Magnetic moments of SrMn2Al9 (P6/mmm)

The starting structure is that of SrNi2Al9 (P6/mmm), with Ni replaced by Mn.

VASP relaxed the atoms and the lattice in PBE, with PBE PAW potentials (Al, Mn_pv, Sr_sv), a 520 eV cutoff, Gaussian smearing of 0.1 eV and 4×4×7 k-points along the computed cell's own vectors. The spins are collinear and spin–orbit coupling is left out, so no moment has an orbital part. An atom's moment is the part within a sphere round it, so the atoms' moments needn't add up to the cell's. In a test, such moments on V to Ni lay typically 0.2 to 0.4 μB from measured ordered moments. In a test, a search of spin orders like the one below ended with antiparallel spins for three in four known antiferromagnets, and with parallel ones for seven in eight ferromagnets.

Computing times, on virtual CPUs of a shared Intel Xeon server
Method | k-points | Work | Runs | Total CPU time
PBE (VASP) | 4×4×7 | 1 cell of 12 atoms, relaxed | 10 | 2.6 h
A total includes any relaxation, mostly from another method's geometry, and further runs for band edges, spin states, other properties or references, whose cells and meshes can differ.

The PBE formation energy is against the pure elements, each relaxed by the same method, and has no fitted corrections. In a test on known compounds, such values lay typically 0.05 eV per atom from measured enthalpies, and over 0.18 in one case of ten. It doesn't show whether the crystal is stable against other compounds.

Net spin moment of the 12-atom cell: PBE gives 3.00 μB
Formation energy: PBE gives −0.211 eV/atom
Volume: PBE gives 18.37 Å³ per atom

In PBE the state given has parallel spins, and no gap or one of under 0.1 eV. Its spins started with sizes of 4 μB on Mn. The crystal was first relaxed from a start with parallel spins, and two other patterns of signs were then tried at that geometry. The first state is the one given. The nearest other had antiparallel spins that cancel, and lay 32 meV per atom of Mn above it. An order that wasn't tried may lie lower. The relaxation kept the symmetry of the atoms and their starting spins. Any distortions of under 0.02 Å were then averaged out.

The crystal is hexagonal, P6/mmm (No. 191), with a = 8.146 Å, c = 3.836 Å. These and the sites are of the conventional cell, and the computed one has 12 atoms.

Element | Site | Position | Spin moment in PBE (μB)
Al | 3f | 0, 1/2, 0 | −0.02
Al | 6m | 0.2120, 0.4241, 1/2 | 0.00
Mn | 2c | 1/3, 2/3, 0 | 1.44
Sr | 1a | 0, 0, 0 | −0.01